Orthorhombic MnFe5Al3 from first principles

This crystal was modelled from Mn2Al (I4/mmm) by replacing 83.3% of the Mn by Fe in an ordered pattern.

How was it computed?
Structure relaxed by PBEsol in a DFT program. Relaxed separately: the machine-learned potential PET-OMat-S.

Computing times, on virtual CPUs of a shared AMD EPYC server
Method | k-points | One run
PBEsol | 9×9×9 | 3 min on 1 CPU
PET-OMat-S | n/a | under 1 s on 1 CPU
One run is the wall time to compute the 9-atom cell from scratch, at fixed geometry with those k-points, plus any analysis of its bands, orbitals and charges, which differs between methods.

The formation energy's elemental references include antiferromagnetic fcc Mn. Bulk MnFe5Al3 was computed with parallel spins. At its relaxed geometry under PBEsol, one antiparallel start ends within 15 meV per magnetic atom, so the true order is left open.

Where are the atoms?
The crystal is orthorhombic (Fmm2). Its primitive cell in extended XYZ format, in Å:
9
Lattice="-2.6473 -2.6473 0 1.3236 1.3236 4.8073 -2.6523 5.2996 0" pbc="T T T"
Al -1.324 -1.324 4.793
Al -1.326 3.973 4.798
Al -1.326 1.326 4.798
Fe 0 0 3.122
Fe -2.646 2.646 3.106
Fe -2.654 0.006 3.106
Fe -1.33 3.977 1.687
Fe -1.322 1.322 1.687
Mn -1.324 -1.324 1.746

What does the calculation predict?
Property | Method and value
Formation energy (eV/atom) | PET-OMat-S gives −0.200
Volume per atom (Å³) | PET-OMat-S gives 11.45
Bulk modulus (GPa) | PET-OMat-S gives 163

r2SCAN in a DFT program has no result, as it relaxes the crystal to another structure. The hybrid HSE06 in a DFT program has no result, as it relaxes the crystal to another structure.

What is known of its stability?
At 0 K, PBEsol finds no imaginary vibration at the zone centre.